Relaxed structures: SnReSe4

Shear strain was applied to SnReSe4 between [11-20] and [1-100]. The strain is the decrease of the right angle between them, in hundredths of a radian. Only the atoms relaxed in the strained cells.

SnReSe4 (P-6m2), unstable to distortion according to a learned potential, relaxed in optB88-vdW (CP2K):
{"group": "P-6m2", "cell": {"a": 3.636, "c": 12.61}, "sites": [["Re", "1b", 0, 0, 0.5], ["Se", "2g", 0, 0, 0.1421], ["Se", "2h", "1/3", "2/3", 0.3795], ["Sn", "1c", "1/3", "2/3", 0]]}

SnReSe4 (P-6m2), +1.2% shear strain between [11-20] and [1-100], relaxed in rev-vdW-DF2 (VASP):
{"group": "Pm", "cell": {"a": 3.567, "b": 12.367, "c": 3.586, "beta": 119.48}, "sites": [["Re", "1b", 0.3336, 0.5, 0.6649], ["Se", "2c", 0.3331, 0.1441, 0.6707], ["Se", "2c", 0.6669, 0.3774, 0.3295], ["Sn", "1a", 0.6664, 0, 0.3348]]}

SnReSe4 (P-6m2), +2.4% shear strain between [11-20] and [1-100], relaxed in rev-vdW-DF2 (VASP):
{"group": "Pm", "cell": {"a": 3.549, "b": 12.367, "c": 3.586, "beta": 118.97}, "sites": [["Re", "1b", 0.3343, 0.5, 0.6633], ["Se", "2c", 0.3325, 0.1442, 0.6744], ["Se", "2c", 0.6674, 0.3773, 0.3259], ["Sn", "1a", 0.6659, 0, 0.336]]}

SnReSe4 (P-6m2), +2.4% shear strain between [11-20] and [1-100], relaxed in optB88-vdW (CP2K):
{"group": "Pm", "cell": {"a": 3.598, "b": 12.611, "c": 3.636, "beta": 118.97}, "sites": [["Re", "1b", 0.3333, 0.5, 0.661], ["Se", "2c", 0.3334, 0.1422, 0.6761], ["Se", "2c", 0.6665, 0.3794, 0.3243], ["Sn", "1a", 0.6668, 0, 0.338]]}

SnReSe4 (P-6m2), +3.6% shear strain between [11-20] and [1-100], relaxed in rev-vdW-DF2 (VASP):
{"group": "Pm", "cell": {"a": 3.53, "b": 12.367, "c": 3.586, "beta": 118.44}, "sites": [["Re", "1b", 0.3349, 0.5, 0.6623], ["Se", "2c", 0.332, 0.1443, 0.6777], ["Se", "2c", 0.6678, 0.3773, 0.3229], ["Sn", "1a", 0.6654, 0, 0.3366]]}

SnReSe4 (P-6m2), +3.6% shear strain between [11-20] and [1-100], relaxed in optB88-vdW (CP2K):
{"group": "Pm", "cell": {"a": 3.579, "b": 12.611, "c": 3.636, "beta": 118.44}, "sites": [["Re", "1b", 0.3355, 0.5, 0.6598], ["Se", "2c", 0.3314, 0.1422, 0.6794], ["Se", "2c", 0.6685, 0.3794, 0.3214], ["Sn", "1a", 0.6647, 0, 0.3388]]}
